Relaxed structures: ZrTiS4

In ZrTiS4, every S atom was replaced by O, Se or Te. Each began in the structure of ZrTiS4, and the atoms and the lattice relaxed within its symmetry.

ZrTiS4 (P-3m1), relaxed in LDA (VASP):
{"group": "P-3m1", "cell": {"a": 3.469, "c": 11.053}, "sites": [["S", "2d", "1/3", "2/3", 0.1374], ["S", "2d", "1/3", "2/3", 0.6229], ["Ti", "1b", 0, 0, 0.5], ["Zr", "1a", 0, 0, 0]]}

ZrTiO4 (P-3m1), unstable to distortion according to a learned potential, relaxed in LDA (VASP):
{"group": "P-3m1", "cell": {"a": 3.108, "c": 8.974}, "sites": [["O", "2d", "1/3", "2/3", 0.1128], ["O", "2d", "1/3", "2/3", 0.5984], ["Ti", "1b", 0, 0, 0.5], ["Zr", "1a", 0, 0, 0]]}

ZrTiSe4 (P-3m1), relaxed in LDA (VASP):
{"group": "P-3m1", "cell": {"a": 3.573, "c": 11.71}, "sites": [["Se", "2d", "1/3", "2/3", 0.1409], ["Se", "2d", "1/3", "2/3", 0.6268], ["Ti", "1b", 0, 0, 0.5], ["Zr", "1a", 0, 0, 0]]}

ZrTiTe4 (P-3m1), relaxed in PBE+D3(BJ) (GPAW):
{"group": "P-3m1", "cell": {"a": 3.778, "c": 12.863}, "sites": [["Te", "2d", "1/3", "2/3", 0.145], ["Te", "2d", "1/3", "2/3", 0.6315], ["Ti", "1b", 0, 0, 0.5], ["Zr", "1a", 0, 0, 0]]}

ZrTiTe4 (P-3m1), relaxed in LDA (VASP):
{"group": "P-3m1", "cell": {"a": 3.757, "c": 12.809}, "sites": [["Te", "2d", "1/3", "2/3", 0.1447], ["Te", "2d", "1/3", "2/3", 0.6303], ["Ti", "1b", 0, 0, 0.5], ["Zr", "1a", 0, 0, 0]]}

ZrTiSe4 (P-3m1), held on the lattice of ZrTiS4, relaxed in LDA (VASP):
{"group": "P-3m1", "cell": {"a": 3.47, "c": 11.036}, "sites": [["Se", "2d", "1/3", "2/3", 0.151], ["Se", "2d", "1/3", "2/3", 0.6349], ["Ti", "1b", 0, 0, 0.5], ["Zr", "1a", 0, 0, 0]]}
